Relaxed structures: MgZn2O3

In MgZn2O3, a fraction x of the Mg atoms was replaced by Cd. Every composition used one cell of 12 atoms with 2 of these sites, and the atoms and the lattice relaxed.

MgCdZn4O6 (Cm), relaxed in PBE:
{"group": "Cm", "cell": {"a": 12.191, "b": 3.333, "c": 7.915, "beta": 104.5}, "sites": [["Cd", "2a", 0.4415, 0, 0.8895], ["Mg", "2a", 0.115, 0, 0.2254], ["O", "2a", 0.1026, 0.5, 0.0883], ["O", "2a", 0.1541, 0.5, 0.6842], ["O", "2a", 0.2611, 0, 0.4057], ["O", "2a", 0.3064, 0, 0.0298], ["O", "2a", 0.4291, 0.5, 0.7082], ["O", "2a", 0.4865, 0.5, 0.344], ["Zn", "2a", 0.0601, 0, 0.6024], ["Zn", "2a", 0.2171, 0.5, 0.9472], ["Zn", "2a", 0.2764, 0.5, 0.5495], ["Zn", "2a", 0.3896, 0, 0.2863]]}

CdZn2O3 (Cm), relaxed in PBE:
{"group": "Cm", "cell": {"a": 12.509, "b": 3.377, "c": 8.088, "beta": 105.31}, "sites": [["Cd", "2a", 0.1109, 0, 0.2284], ["Cd", "2a", 0.4373, 0, 0.8844], ["O", "2a", 0.1032, 0.5, 0.0563], ["O", "2a", 0.1554, 0.5, 0.6794], ["O", "2a", 0.2709, 0, 0.4219], ["O", "2a", 0.3098, 0, 0.0293], ["O", "2a", 0.4312, 0.5, 0.7114], ["O", "2a", 0.4751, 0.5, 0.3563], ["Zn", "2a", 0.0593, 0, 0.6092], ["Zn", "2a", 0.222, 0.5, 0.9399], ["Zn", "2a", 0.2795, 0.5, 0.5568], ["Zn", "2a", 0.3846, 0, 0.2873]]}
